Relaxed structures: RbCdZrF7

In RbCdZrF7, one Rb atom in 4 was replaced by K, Cs or Ba. All runs used one cell of 40 atoms, in which the atoms and the lattice relaxed.

RbCdZrF7 (Cmcm), relaxed in r2SCAN:
{"group": "Cmcm", "cell": {"a": 6.825, "b": 11.088, "c": 8.524}, "sites": [["Cd", "4c", 0, 0.3082, 0.75], ["F", "4c", 0, 0.49, 0.25], ["F", "8f", 0, 0.2948, 0.0132], ["F", "8g", 0.1775, 0.1502, 0.25], ["F", "8g", 0.2047, 0.1419, 0.75], ["Rb", "4a", 0, 0, 0], ["Zr", "4c", 0, 0.3061, 0.25]]}

RbCdZrF7 (Cmcm), relaxed in PBEsol:
{"group": "Cmcm", "cell": {"a": 6.811, "b": 11.087, "c": 8.518}, "sites": [["Cd", "4c", 0, 0.3081, 0.75], ["F", "4c", 0, 0.4898, 0.25], ["F", "8f", 0, 0.2957, 0.0138], ["F", "8g", 0.1772, 0.1506, 0.25], ["F", "8g", 0.2046, 0.1419, 0.75], ["Rb", "4a", 0, 0, 0], ["Zr", "4c", 0, 0.3064, 0.25]]}

RbCdZrF7 (Cmcm), relaxed in r2SCAN+SOC:
{"group": "Cmcm", "cell": {"a": 6.824, "b": 11.087, "c": 8.524}, "sites": [["Cd", "4c", 0, 0.3082, 0.75], ["F", "4c", 0, 0.49, 0.25], ["F", "8f", 0, 0.2947, 0.0132], ["F", "8g", 0.1775, 0.1502, 0.25], ["F", "8g", 0.2047, 0.142, 0.75], ["Rb", "4a", 0, 0, 0], ["Zr", "4c", 0, 0.3061, 0.25]]}

RbCdZrF7 (Cmcm), relaxed in HSE06:
{"group": "Cmcm", "cell": {"a": 6.85, "b": 11.21, "c": 8.549}, "sites": [["Cd", "4c", 0, 0.3092, 0.25], ["F", "4c", 0, 0.4891, 0.75], ["F", "8f", 0, 0.298, 0.5144], ["F", "8g", 0.1766, 0.1534, 0.75], ["F", "8g", 0.2061, 0.1426, 0.25], ["Rb", "4a", 0, 0, 0], ["Zr", "4c", 0, 0.3073, 0.75]]}

RbCdZrF7 (Cmcm), relaxed in HISS:
{"group": "Cmcm", "cell": {"a": 6.835, "b": 11.155, "c": 8.51}, "sites": [["Cd", "4c", 0, 0.3093, 0.75], ["F", "4c", 0, 0.4893, 0.25], ["F", "8f", 0, 0.2976, 0.0135], ["F", "8g", 0.1766, 0.1528, 0.25], ["F", "8g", 0.206, 0.143, 0.75], ["Rb", "4a", 0, 0, 0], ["Zr", "4c", 0, 0.3069, 0.25]]}

K substituting for Rb in RbCdZrF7 (Cmcm), 1 in 4, relaxed in r2SCAN:
{"group": "C2/m", "cell": {"a": 20.085, "b": 6.796, "c": 10.922, "beta": 122.55}, "sites": [["Cd", "4i", 0.1249, 0.5, 0.3168], ["Cd", "4i", 0.126, 0, 0.8168], ["F", "4i", 0.0067, 0.5, 0.8343], ["F", "4i", 0.0068, 0, 0.3197], ["F", "4i", 0.152, 0.5, 0.1417], ["F", "4i", 0.1558, 0, 0.6456], ["F", "4i", 0.2431, 0.5, 0.014], ["F", "4i", 0.2444, 0, 0.5183], ["F", "8j", 0.1151, 0.3224, 0.7647], ["F", "8j", 0.1163, 0.2945, 0.4794], ["F", "8j", 0.1223, 0.1782, 0.2734], ["F", "8j", 0.1234, 0.2045, 0.9838], ["K", "2d", 0, 0.5, 0.5], ["Rb", "2a", 0, 0, 0], ["Rb", "4i", 0.2485, 0.5, 0.7481], ["Zr", "4i", 0.1254, 0.5, 0.9333], ["Zr", "4i", 0.1262, 0, 0.4351]]}

K substituting for Rb in RbCdZrF7 (Cmcm), 1 in 4, relaxed in PBEsol:
{"group": "C2/m", "cell": {"a": 20.09, "b": 6.787, "c": 10.942, "beta": 122.57}, "sites": [["Cd", "4i", 0.125, 0.5, 0.3169], ["Cd", "4i", 0.1259, 0, 0.8167], ["F", "4i", 0.0069, 0.5, 0.8318], ["F", "4i", 0.0072, 0, 0.3206], ["F", "4i", 0.1495, 0.5, 0.1388], ["F", "4i", 0.1534, 0, 0.6429], ["F", "4i", 0.2429, 0.5, 0.0154], ["F", "4i", 0.244, 0, 0.5192], ["F", "8j", 0.1158, 0.3227, 0.7656], ["F", "8j", 0.1172, 0.2947, 0.4795], ["F", "8j", 0.1221, 0.1778, 0.2733], ["F", "8j", 0.1233, 0.2045, 0.9832], ["K", "2d", 0, 0.5, 0.5], ["Rb", "2a", 0, 0, 0], ["Rb", "4i", 0.2488, 0.5, 0.7486], ["Zr", "4i", 0.1253, 0.5, 0.9329], ["Zr", "4i", 0.126, 0, 0.4347]]}

K substituting for Rb in RbCdZrF7 (Cmcm), 1 in 4, relaxed in HSE06:
{"group": "C2/m", "cell": {"a": 20.261, "b": 6.836, "c": 11.102, "beta": 122.87}, "sites": [["Cd", "4i", 0.125, 0.5, 0.316], ["Cd", "4i", 0.1257, 0, 0.8159], ["F", "4i", 0.007, 0.5, 0.8278], ["F", "4i", 0.0073, 0, 0.3188], ["F", "4i", 0.1435, 0.5, 0.132], ["F", "4i", 0.148, 0, 0.6371], ["F", "4i", 0.2425, 0.5, 0.021], ["F", "4i", 0.2435, 0, 0.5251], ["F", "8j", 0.1169, 0.3234, 0.769], ["F", "8j", 0.1179, 0.2932, 0.4786], ["F", "8j", 0.1231, 0.1771, 0.2769], ["F", "8j", 0.124, 0.2061, 0.9821], ["K", "2d", 0, 0.5, 0.5], ["Rb", "2a", 0, 0, 0], ["Rb", "4i", 0.2488, 0.5, 0.7486], ["Zr", "4i", 0.125, 0.5, 0.9325], ["Zr", "4i", 0.1257, 0, 0.4346]]}

K substituting for Rb in RbCdZrF7 (Cmcm), 1 in 4, relaxed in HISS:
{"group": "C2/m", "cell": {"a": 20.179, "b": 6.822, "c": 11.048, "beta": 122.88}, "sites": [["Cd", "4i", 0.1251, 0.5, 0.316], ["Cd", "4i", 0.1258, 0, 0.8158], ["F", "4i", 0.0066, 0.5, 0.8263], ["F", "4i", 0.0068, 0, 0.3173], ["F", "4i", 0.1432, 0.5, 0.1321], ["F", "4i", 0.1476, 0, 0.6369], ["F", "4i", 0.2429, 0.5, 0.0214], ["F", "4i", 0.2439, 0, 0.5253], ["F", "8j", 0.1171, 0.3233, 0.7686], ["F", "8j", 0.118, 0.2934, 0.4782], ["F", "8j", 0.1232, 0.1772, 0.2763], ["F", "8j", 0.124, 0.206, 0.9818], ["K", "2d", 0, 0.5, 0.5], ["Rb", "2a", 0, 0, 0], ["Rb", "4i", 0.2489, 0.5, 0.7488], ["Zr", "4i", 0.125, 0.5, 0.932], ["Zr", "4i", 0.1256, 0, 0.4339]]}

Cs substituting for Rb in RbCdZrF7 (Cmcm), 1 in 4, relaxed in r2SCAN:
{"group": "C2/m", "cell": {"a": 20.318, "b": 6.806, "c": 11.104, "beta": 122.94}, "sites": [["Cd", "4i", 0.1247, 0, 0.4333], ["Cd", "4i", 0.1248, 0.5, 0.9327], ["Cs", "2d", 0, 0.5, 0.5], ["F", "4i", 0.0063, 0, 0.7223], ["F", "4i", 0.0072, 0.5, 0.225], ["F", "4i", 0.1036, 0, 0.614], ["F", "4i", 0.1074, 0.5, 0.1159], ["F", "4i", 0.2431, 0, 0.9336], ["F", "4i", 0.2434, 0.5, 0.4232], ["F", "8j", 0.1258, 0.2037, 0.2655], ["F", "8j", 0.1262, 0.1777, 0.9741], ["F", "8j", 0.1324, 0.2944, 0.7732], ["F", "8j", 0.1334, 0.3222, 0.4791], ["Rb", "2a", 0, 0, 0], ["Rb", "4i", 0.2476, 0, 0.2471], ["Zr", "4i", 0.1244, 0, 0.8164], ["Zr", "4i", 0.1251, 0.5, 0.3153]]}

Cs substituting for Rb in RbCdZrF7 (Cmcm), 1 in 4, relaxed in PBEsol:
{"group": "C2/m", "cell": {"a": 20.378, "b": 6.803, "c": 11.132, "beta": 123.11}, "sites": [["Cd", "4i", 0.1245, 0, 0.4328], ["Cd", "4i", 0.1252, 0.5, 0.9328], ["Cs", "2d", 0, 0.5, 0.5], ["F", "4i", 0.0069, 0, 0.7131], ["F", "4i", 0.0077, 0.5, 0.2173], ["F", "4i", 0.1135, 0, 0.624], ["F", "4i", 0.1227, 0.5, 0.1318], ["F", "4i", 0.2427, 0, 0.9426], ["F", "4i", 0.2437, 0.5, 0.4371], ["F", "8j", 0.1232, 0.2041, 0.2643], ["F", "8j", 0.1235, 0.1774, 0.9717], ["F", "8j", 0.1313, 0.2949, 0.7732], ["F", "8j", 0.1313, 0.3225, 0.4781], ["Rb", "2a", 0, 0, 0], ["Rb", "4i", 0.2473, 0, 0.2471], ["Zr", "4i", 0.1248, 0, 0.8176], ["Zr", "4i", 0.1258, 0.5, 0.3176]]}

Cs substituting for Rb in RbCdZrF7 (Cmcm), 1 in 4, relaxed in HSE06:
{"group": "C2/m", "cell": {"a": 20.483, "b": 6.84, "c": 11.272, "beta": 123.26}, "sites": [["Cd", "4i", 0.1246, 0, 0.434], ["Cd", "4i", 0.125, 0.5, 0.9339], ["Cs", "2d", 0, 0.5, 0.5], ["F", "4i", 0.0072, 0, 0.7128], ["F", "4i", 0.0079, 0.5, 0.2179], ["F", "4i", 0.1131, 0, 0.6245], ["F", "4i", 0.1173, 0.5, 0.127], ["F", "4i", 0.2427, 0, 0.9375], ["F", "4i", 0.2431, 0.5, 0.4298], ["F", "8j", 0.1243, 0.2055, 0.2657], ["F", "8j", 0.1244, 0.1767, 0.9696], ["F", "8j", 0.1312, 0.2933, 0.7739], ["F", "8j", 0.1316, 0.3231, 0.4749], ["Rb", "2a", 0, 0, 0], ["Rb", "4i", 0.2478, 0, 0.2475], ["Zr", "4i", 0.125, 0, 0.8167], ["Zr", "4i", 0.1255, 0.5, 0.3158]]}

Cs substituting for Rb in RbCdZrF7 (Cmcm), 1 in 4, relaxed in HISS:
{"group": "C2/m", "cell": {"a": 20.391, "b": 6.827, "c": 11.211, "beta": 123.27}, "sites": [["Cd", "4i", 0.1246, 0, 0.4341], ["Cd", "4i", 0.1249, 0.5, 0.9339], ["Cs", "2d", 0, 0.5, 0.5], ["F", "4i", 0.0068, 0, 0.7128], ["F", "4i", 0.0075, 0.5, 0.2178], ["F", "4i", 0.1131, 0, 0.6242], ["F", "4i", 0.1175, 0.5, 0.127], ["F", "4i", 0.2431, 0, 0.9384], ["F", "4i", 0.2436, 0.5, 0.4311], ["F", "8j", 0.1242, 0.2054, 0.2659], ["F", "8j", 0.1245, 0.1768, 0.9703], ["F", "8j", 0.1311, 0.2935, 0.774], ["F", "8j", 0.1316, 0.323, 0.4756], ["Rb", "2a", 0, 0, 0], ["Rb", "4i", 0.2479, 0, 0.2476], ["Zr", "4i", 0.125, 0, 0.8172], ["Zr", "4i", 0.1255, 0.5, 0.3163]]}

Ba substituting for Rb in RbCdZrF7 (Cmcm), 1 in 4, relaxed in r2SCAN:
{"group": "C2/m", "cell": {"a": 19.981, "b": 6.845, "c": 10.908, "beta": 122.0}, "sites": [["Ba", "2d", 0, 0.5, 0.5], ["Cd", "4i", 0.1283, 0.5, 0.3124], ["Cd", "4i", 0.1305, 0, 0.8126], ["F", "4i", 0.0028, 0.5, 0.7657], ["F", "4i", 0.0046, 0, 0.3278], ["F", "4i", 0.0916, 0.5, 0.0724], ["F", "4i", 0.1749, 0, 0.6591], ["F", "4i", 0.2379, 0.5, 0.0162], ["F", "4i", 0.2424, 0, 0.5048], ["F", "8j", 0.1118, 0.2874, 0.4853], ["F", "8j", 0.1177, 0.3216, 0.7557], ["F", "8j", 0.1185, 0.1772, 0.2739], ["F", "8j", 0.1288, 0.2081, 0.9808], ["Rb", "2a", 0, 0, 0], ["Rb", "4i", 0.2472, 0, 0.2469], ["Zr", "4i", 0.1193, 0.5, 0.9196], ["Zr", "4i", 0.1255, 0, 0.4382]]}

Ba substituting for Rb in RbCdZrF7 (Cmcm), 1 in 4, relaxed in PBEsol:
{"group": "C2/m", "cell": {"a": 19.981, "b": 6.841, "c": 10.906, "beta": 122.05}, "sites": [["Ba", "2d", 0, 0.5, 0.5], ["Cd", "4i", 0.1281, 0.5, 0.3132], ["Cd", "4i", 0.1302, 0, 0.8123], ["F", "4i", 0.0034, 0.5, 0.7662], ["F", "4i", 0.0046, 0, 0.3303], ["F", "4i", 0.0946, 0.5, 0.0745], ["F", "4i", 0.1738, 0, 0.6582], ["F", "4i", 0.2379, 0.5, 0.0157], ["F", "4i", 0.2415, 0, 0.5047], ["F", "8j", 0.1103, 0.2861, 0.4851], ["F", "8j", 0.1176, 0.3222, 0.7547], ["F", "8j", 0.118, 0.1765, 0.2743], ["F", "8j", 0.1283, 0.2081, 0.979], ["Rb", "2a", 0, 0, 0], ["Rb", "4i", 0.2463, 0, 0.2466], ["Zr", "4i", 0.1197, 0.5, 0.9187], ["Zr", "4i", 0.1248, 0, 0.4383]]}

Ba substituting for Rb in RbCdZrF7 (Cmcm), 1 in 4, relaxed in r2SCAN+SOC:
{"group": "C2/m", "cell": {"a": 19.981, "b": 6.843, "c": 10.907, "beta": 122.0}, "sites": [["Ba", "2d", 0, 0.5, 0.5], ["Cd", "4i", 0.1282, 0.5, 0.3123], ["Cd", "4i", 0.1305, 0, 0.8126], ["F", "4i", 0.0028, 0.5, 0.7661], ["F", "4i", 0.0047, 0, 0.3275], ["F", "4i", 0.0915, 0.5, 0.0725], ["F", "4i", 0.1751, 0, 0.6592], ["F", "4i", 0.2379, 0.5, 0.0163], ["F", "4i", 0.2425, 0, 0.5049], ["F", "8j", 0.1118, 0.2874, 0.4854], ["F", "8j", 0.1175, 0.3216, 0.7556], ["F", "8j", 0.1187, 0.1772, 0.274], ["F", "8j", 0.129, 0.2081, 0.981], ["Rb", "2a", 0, 0, 0], ["Rb", "4i", 0.2472, 0, 0.2469], ["Zr", "4i", 0.1194, 0.5, 0.9198], ["Zr", "4i", 0.1256, 0, 0.4383]]}

Ba substituting for Rb in RbCdZrF7 (Cmcm), 1 in 4, relaxed in HSE06:
{"group": "C2/m", "cell": {"a": 20.144, "b": 6.9, "c": 11.094, "beta": 122.31}, "sites": [["Ba", "2d", 0, 0.5, 0.5], ["Cd", "4i", 0.1287, 0.5, 0.3111], ["Cd", "4i", 0.1304, 0, 0.8126], ["F", "4i", 0.0033, 0, 0.3341], ["F", "4i", 0.0041, 0.5, 0.7713], ["F", "4i", 0.1002, 0.5, 0.0776], ["F", "4i", 0.1689, 0, 0.6544], ["F", "4i", 0.238, 0.5, 0.0184], ["F", "4i", 0.2391, 0, 0.507], ["F", "8j", 0.1089, 0.2835, 0.4848], ["F", "8j", 0.1157, 0.1759, 0.2771], ["F", "8j", 0.1184, 0.3233, 0.758], ["F", "8j", 0.1271, 0.2092, 0.9753], ["Rb", "2a", 0, 0, 0], ["Rb", "4i", 0.2452, 0, 0.2479], ["Zr", "4i", 0.1201, 0.5, 0.9182], ["Zr", "4i", 0.123, 0, 0.4385]]}
